Orthorhombic La2AlInGeSi from first principles

This crystal was modelled from La2Al2GeSi (Imm2; itself made from LaAlSi by substitution) by making a 2 + 2 superlattice of Al and In (001) planes ({001} on the underlying tetragonal axes).

We optimised the atoms and lattice with plane-wave PBEsol in Quantum ESPRESSO, keeping the symmetry. For comparison we relaxed it with the machine-learned potential PET-OMat-S.

Computing times, on virtual CPUs of a shared server
Method | k-points | One run
PBEsol (Quantum ESPRESSO) | 6×6×2 | 9.6 min on 8 CPUs
PET-OMat-S | n/a | under 1 s on 1 CPU
One run is the wall time to compute the 12-atom cell from scratch, at fixed geometry with those k-points, plus any analysis of its bands, orbitals and charges, which differs between methods.

The crystal is orthorhombic (Pmm2). Its primitive cell in extended XYZ format, in Å:
12
Lattice="4.3447 0 0 0 4.3667 0 0 0 15.0242" pbc="T T T"
In 0 0 0.592
In 2.172 0 4.449
Al 2.172 2.183 8.204
Al 0 2.183 11.781
Si 0 0 3.132
Si 2.172 2.183 10.633
Ge 2.172 0 7.045
Ge 0 2.183 14.217
La 0 2.183 5.736
La 2.172 0 13.025
La 2.172 2.183 1.917
La 0 0 9.413

Method | Formation energy (eV/atom) | Volume per atom (Å³)
PBEsol | −0.646 | 23.75
PET-OMat-S | −0.607 | 24.74

It has no band gap in PBEsol. PBEsol+D3 in the program GPAW has no result, as it didn't converge within the allowed steps.

At 0 K, PET-OMat-S finds it unstable, with imaginary vibration at the zone centre (down to 47i cm⁻¹).